Relaxed structures from a DFT study of InGaZnO4 (R3m) with Be on 6.25% of the Zn sites (7.7×10²⁰ cm⁻³); crystal with Ga and Zn in separate layers, periodic array of neutral dopants, at the undoped r2SCAN lattice

They can include metastable forms, forms that only their symmetry keeps from distorting, and reference structures, such as a clean host or a free molecule. Many lattices were held, and may come from another functional.

A doped cell (1 Be, 16 Ga, 16 In, 64 O and 15 Zn atoms), relaxed in r2SCAN on the undoped crystal's lattice:
112
Lattice="-6.6213 3.8228 8.5883 6.6213 3.8228 8.5883 0 7.6456 -8.5883" pbc="T T T"
O 0 7.647 -6.074
O 0 3.851 -4.079
O -1.631 6.676 -4.079
O 1.631 6.676 -4.079
O -3.295 9.553 -4.121
O 0 9.554 -4.115
O 3.295 9.553 -4.121
In 0 7.632 -2.978
O -1.654 8.603 -1.964
O 1.654 8.603 -1.964
O 0 5.734 -1.783
Be 0 5.734 -0.074
Zn -1.619 2.936 0.012
Zn 1.619 2.936 0.012
Zn -3.233 5.732 0.012
Zn 3.233 5.732 0.012
Zn -1.614 8.535 0.012
Zn 1.614 8.535 0.012
O -1.427 4.911 0.497
O 1.427 4.911 0.497
O 0 7.382 0.497
O -1.647 10.487 0.543
O 1.647 10.487 0.543
O 0 1.905 0.553
O -3.316 7.649 0.553
O 3.316 7.649 0.553
O -4.971 10.51 0.556
O 4.971 10.51 0.556
Ga 0 1.915 2.524
O -1.652 2.898 2.453
O 1.652 2.898 2.453
Ga -1.62 4.799 2.502
Ga 1.62 4.799 2.502
O -3.282 5.721 2.453
O 3.282 5.721 2.453
Ga -3.308 7.644 2.524
Ga 0 7.605 2.502
Ga 3.308 7.644 2.524
O -4.965 8.601 2.515
O -1.63 8.583 2.453
O 1.63 8.583 2.453
O 4.965 8.601 2.515
Ga -4.974 10.508 2.534
Ga -1.653 10.505 2.513
Ga 1.653 10.505 2.513
Ga 4.974 10.508 2.534
O -3.316 11.465 2.504
O 0 11.467 2.507
O 3.316 11.465 2.504
O 0 5.734 2.688
O -4.961 4.794 4.467
O -1.689 4.759 4.479
O 1.689 4.759 4.479
O 4.961 4.794 4.467
O -3.313 7.647 4.474
O 3.313 7.647 4.474
O 0 7.685 4.479
O -1.666 10.501 4.467
O 1.666 10.501 4.467
O 0 13.38 4.47
In 0 5.734 5.485
In -3.315 11.466 5.55
In 0 11.465 5.535
In 3.315 11.466 5.55
In -1.654 2.868 5.561
In 1.654 2.868 5.561
In -3.31 5.735 5.561
In 3.31 5.735 5.561
In -4.978 8.608 5.61
In -1.655 8.6 5.561
In 1.655 8.6 5.561
In 4.978 8.608 5.61
O -3.322 3.816 6.613
O 0 3.834 6.598
O 3.322 3.816 6.613
O -4.964 6.691 6.624
O -1.646 6.684 6.598
O 1.646 6.684 6.598
O 4.964 6.691 6.624
O -3.31 9.555 6.624
O 0 9.57 6.613
O 3.31 9.555 6.624
O -1.657 12.423 6.593
O 1.657 12.423 6.593
Zn -3.314 3.821 8.583
Zn 0 3.821 8.565
Zn 3.314 3.821 8.583
Zn -1.657 6.691 8.565
Zn 1.657 6.691 8.565
Zn 0 9.561 8.583
Zn -1.656 12.424 8.57
Zn 1.656 12.424 8.57
O 0 5.734 9.138
O -3.329 5.754 9.131
O 3.329 5.754 9.131
O -1.682 8.607 9.131
O 1.682 8.607 9.131
O 0 11.474 9.144
Ga -3.316 5.74 11.102
Ga 0 5.734 11.105
Ga 3.316 5.74 11.102
O -1.657 6.691 11.095
O 1.657 6.691 11.095
Ga -1.663 8.603 11.102
Ga 1.663 8.603 11.102
O 0 9.564 11.092
Ga 0 11.477 11.123
In -1.658 6.692 14.124
In 1.658 6.692 14.124
In 0 9.562 14.138
O 0 7.648 15.182
Zn 0 7.647 17.158
